Relaxed structures: CuHg2GaTe4

In CuHg2GaTe4, every Cu atom was replaced by Li, Ag or Au. Each began in the structure of CuHg2GaTe4, and the atoms and the lattice relaxed within its symmetry.

CuHg2GaTe4 (I-4), relaxed in PBEsol (VASP):
{"group": "I-4", "cell": {"a": 6.273, "c": 12.363}, "sites": [["Cu", "2a", 0, 0, 0], ["Ga", "2c", 0, 0.5, 0.25], ["Hg", "2b", 0, 0, 0.5], ["Hg", "2d", 0, 0.5, 0.75], ["Te", "8g", 0.2187, 0.2439, 0.121]]}

CuHg2GaTe4 (I-4), relaxed in HSE06 (VASP):
{"group": "I-4", "cell": {"a": 6.314, "c": 12.509}, "sites": [["Cu", "2a", 0, 0, 0], ["Ga", "2c", 0, 0.5, 0.25], ["Hg", "2b", 0, 0, 0.5], ["Hg", "2d", 0, 0.5, 0.75], ["Te", "8g", 0.2204, 0.248, 0.1228]]}

LiHg2GaTe4 (I-4), relaxed in r2SCAN (GPAW):
{"group": "I-4", "cell": {"a": 6.362, "c": 12.827}, "sites": [["Ga", "2c", 0, 0.5, 0.25], ["Hg", "2b", 0, 0, 0.5], ["Hg", "2d", 0, 0.5, 0.75], ["Li", "2a", 0, 0, 0], ["Te", "8g", 0.2265, 0.2574, 0.1272]]}

LiHg2GaTe4 (I-4), relaxed in HSE06 (VASP):
{"group": "I-4", "cell": {"a": 6.35, "c": 12.826}, "sites": [["Ga", "2c", 0, 0.5, 0.25], ["Hg", "2b", 0, 0, 0.5], ["Hg", "2d", 0, 0.5, 0.75], ["Li", "2a", 0, 0, 0], ["Te", "8g", 0.2276, 0.2565, 0.1269]]}

AgHg2GaTe4 (I-4), relaxed in r2SCAN (GPAW):
{"group": "I-4", "cell": {"a": 6.414, "c": 12.825}, "sites": [["Ag", "2a", 0, 0, 0], ["Ga", "2c", 0, 0.5, 0.25], ["Hg", "2b", 0, 0, 0.5], ["Hg", "2d", 0, 0.5, 0.75], ["Te", "8g", 0.2301, 0.2601, 0.1281]]}

AgHg2GaTe4 (I-4), relaxed in HSE06 (VASP):
{"group": "I-4", "cell": {"a": 6.409, "c": 12.85}, "sites": [["Ag", "2a", 0, 0, 0], ["Ga", "2c", 0, 0.5, 0.25], ["Hg", "2b", 0, 0, 0.5], ["Hg", "2d", 0, 0.5, 0.75], ["Te", "8g", 0.2323, 0.2607, 0.1285]]}

AuHg2GaTe4 (I-4), relaxed in r2SCAN (GPAW):
{"group": "I-4", "cell": {"a": 6.414, "c": 12.724}, "sites": [["Au", "2a", 0, 0, 0], ["Ga", "2c", 0, 0.5, 0.25], ["Hg", "2b", 0, 0, 0.5], ["Hg", "2d", 0, 0.5, 0.75], ["Te", "8g", 0.228, 0.2567, 0.1267]]}

AuHg2GaTe4 (I-4), relaxed in HSE06 (VASP):
{"group": "I-4", "cell": {"a": 6.402, "c": 12.756}, "sites": [["Au", "2a", 0, 0, 0], ["Ga", "2c", 0, 0.5, 0.25], ["Hg", "2b", 0, 0, 0.5], ["Hg", "2d", 0, 0.5, 0.75], ["Te", "8g", 0.2296, 0.2564, 0.1266]]}
